Crystal record: MgIn6HfO12 (C2)

This crystal was derived from MgSc6HfO12 (C2; itself made from YAl3O6 by substitution) by replacing Sc by In.

How was it computed?
We optimised the atoms and lattice with plane-wave PBE in VASP, keeping the symmetry. We then ran the hybrid HSE06 (VASP) on the result. For comparison we relaxed it with the machine-learned potential MACE-MPA-0+D3(BJ).

Computing times, on virtual CPUs of a shared server
Method | k-points | One run
PBE (VASP) | 3×3×4 | 4 min on 4 CPUs
HSE06 (VASP) | 2×2×2 | 14 min on 8 CPUs
MACE-MPA-0+D3(BJ) | n/a | under 1 s on 1 CPU
One run is the wall time to compute the 20-atom cell from scratch, at fixed geometry with those k-points, plus any analysis of its bands, orbitals and charges, which differs between methods.

Where are the atoms?
Monoclinic, C2 (No. 5), with a = 11.624 Å, b = 9.409 Å, c = 6.016 Å, β = 110.7°
O 4c (0.1383, 0.586, 0.053), 4c (0.0901, 0.759, 0.365), 4c (0.3979, 0.406, 0.089), 4c (0.1436, 0.417, 0.548), 4c (0.1026, 0.233, 0.866), 4c (0.0992, 0.088, 0.401)
Mg 2b (0, 0.264, 1/2)
In 4c (0.2953, 0.912, 0.083), 2b (0, 0.916, 1/2), 4c (0.2871, 0.091, 0.566), 2a (0, 0.102, 0)
Hf 2a (0, 0.734, 0)

What does the calculation predict?
Property | Method and value
Band gap (eV) | PBE gives 1.08, HSE06 gives 2.60
Formation energy (eV/atom) | PBE gives −1.809, MACE-MPA-0+D3(BJ) gives −2.003
Volume per atom (Å³) | PBE gives 15.39, MACE-MPA-0+D3(BJ) gives 15.10
Bulk modulus (GPa) | MACE-MPA-0+D3(BJ) gives 96
Harmonic-mean electron mass (m_e) | PBE gives 0.241

In PBE the gap is indirect; the valence edge is mainly O p. Local-orbital WC in the program SIESTA has no result, as its relaxation didn't settle in 14 steps.

What is known of its stability?
At 0 K, MACE-MPA-0+D3(BJ) finds no imaginary vibration in a supercell of 40 atoms.